Triclinic InPO2S2 from first principles

This crystal was derived from GaPO2S2 (P1) by replacing Ga by In.

We optimised the atoms and lattice with plane-wave HSE06 in VASP. For comparison we relaxed it with r2SCAN (VASP) and the machine-learned potential SevenNet-0.

Computing times, on virtual CPUs of a shared Intel Xeon server
Method | k-points | One run
HSE06 (VASP) | 3×3×3 | 8.9 min on 2 CPUs
r2SCAN (VASP) | 6×5×5 | 4.5 min on 1 CPU
MS2 (VASP) | 6×5×5 | 8 min on 1 CPU
DD-RSH-CAM (VASP) | 4×3×3 | 3.9 min on 8 CPUs
HSE06+BSE (VASP) | 7×6×6 | 53 min on 16 CPUs
SevenNet-0 | n/a | under 1 s on 1 CPU
One run is the wall time to compute the 6-atom cell from scratch, at fixed geometry with those k-points, plus any analysis of its bands, orbitals and charges, which differs between methods. One run of DD-RSH-CAM (VASP) leaves out the run for its permittivity. Semilocal runs correct the energies, forces and stresses of HSE06 (VASP) for a coarse k-mesh, and a single run's time leaves them out. The time of a method with +BSE in its name includes its semilocal bands and screening, but not the run whose gap it borrows.

The formation energy's elemental references include orthorhombic P and the S8 molecule. The HSE06 k-mesh is coarse, which can put its gap about 0.05 eV off.

Band gap (eV): HSE06 gives 3.61, r2SCAN gives 2.78
Formation energy (eV/atom): HSE06 gives −1.246, r2SCAN gives −1.306, SevenNet-0 gives −1.159
Volume per atom (Å³): HSE06 gives 22.06, r2SCAN gives 21.44, SevenNet-0 gives 22.40
Bulk modulus (GPa): SevenNet-0 gives 15
Harmonic-mean electron mass (m_e): r2SCAN gives 0.547
Harmonic-mean hole mass (m_e): r2SCAN gives 1.29

In HSE06 the gap is indirect. The hybrid DD-RSH-CAM in the program VASP disagrees on the band gap, giving 4.69 eV. Excitons were added by the Bethe-Salpeter equation (HSE06+BSE, in VASP), on r2SCAN bands moved rigidly to the gap of HSE06. In tests, such excitons' binding energies lay 10 to 90% above those of published calculations. The ions are held still. In a polar crystal their screening weakens the real binding, at times severalfold if it is well under 1 eV. The equation's k-mesh and limited bands can put its refractive index 5% off, or 10% near the absorption edge. HSE06's gap is often 1 to 3 eV too narrow in a wide-gap crystal, and about 1 eV in a thin film, which puts the excitons too low by as much, and an index up to 15% too high. In HSE06+BSE, the lowest direct exciton's binding energy is 1.04 eV, the lowest bright exciton's energy is 3.05 eV and the mean refractive index at 589 nm is 2.12. The binding energy counts from the smallest direct gap, and that exciton is bright.

At 0 K, PBEsol in the program Quantum ESPRESSO finds no imaginary vibration at the zone centre.

The crystal is triclinic (P1). Its primitive cell in POSCAR format:
InPO2S2
1.0
5.4405 -0.1355 -0.1813
-2.3222 5.114 -0.0004
-2.4233 -1.4499 4.9164
O P S In
2 1 2 1
Direct
0.2417 0.0113 0.8077
0.6974 0.1244 0.7399
0.4964 0.2328 0.7675
0.3146 0.373 0.4467
0.7641 0.575 0.1135
0.9968 0.9963 0.0039

In has 2 O at 2.07 to 2.09 and 2 S at 2.42 to 2.47 Å; P has 2 O at 1.52 to 1.53 and 2 S at 2.03 to 2.06 Å.